Computed properties of K2AlInTe4 (I-42m)

This crystal was built from KAlTe2 (I4/mcm) by replacing 50% of the Al by In in an ordered pattern.

Method
Structure relaxed by PBEsol in the program VASP. Also run on that structure: G0W0@PBEsol (VASP) and revPBE+SOC (GPAW).

Computing times, on virtual CPUs of a shared server
Method | k-points | One run
PBEsol (VASP) | 5×5×5 | not given
revPBE+SOC (GPAW) | 5×5×5 | 3 min on 2 CPUs
r2SCAN (VASP) | 5×5×5 | not given
PBEsol0 (PySCF) | 3×3×3 | not given
G0W0@PBEsol (VASP) | 2×2×2 | not given
One run is the wall time to compute the 8-atom cell from scratch, at fixed geometry with those k-points, plus any analysis of its bands, orbitals and charges, which differs between methods.

The G0W0@PBEsol k-mesh misses a band edge, which was reached by a step of 0.13 eV along the PBEsol bands.

Structure
The crystal is tetragonal (I-42m). Its primitive cell in JSON:
{"lattice_angstrom": [[-4.2668, 4.2668, 3.5525], [4.2668, -4.2668, 3.5525], [4.2668, 4.2668, -3.5525]], "species": ["In", "Al", "K", "K", "Te", "Te", "Te", "Te"], "fractional": [[0.25, 0.75, 0.5], [0.75, 0.25, 0.5], [0.25, 0.25, 0.0], [0.75, 0.75, 0.0], [0.3437, 0.1889, 0.5], [0.1563, 0.6563, 0.8452], [0.8111, 0.3111, 0.1548], [0.6889, 0.8437, 0.5]]}

Properties
Property | Method and value
Band gap (eV) | PBEsol gives 1.22, G0W0@PBEsol gives 2.16, revPBE+SOC gives 1.17
Formation energy (eV/atom) | PBEsol gives −0.713
Volume per atom (Å³) | PBEsol gives 32.34
Bulk modulus (GPa) | PBEsol gives 20
Harmonic-mean electron mass (m_e) | PBEsol gives 0.307, revPBE+SOC gives 0.325

In PBEsol the gap is indirect; the valence edge is mainly Te p; the conduction edge is mainly In s and Te p.

Stability
At 0 K, PBEsol finds no imaginary vibration at the zone centre.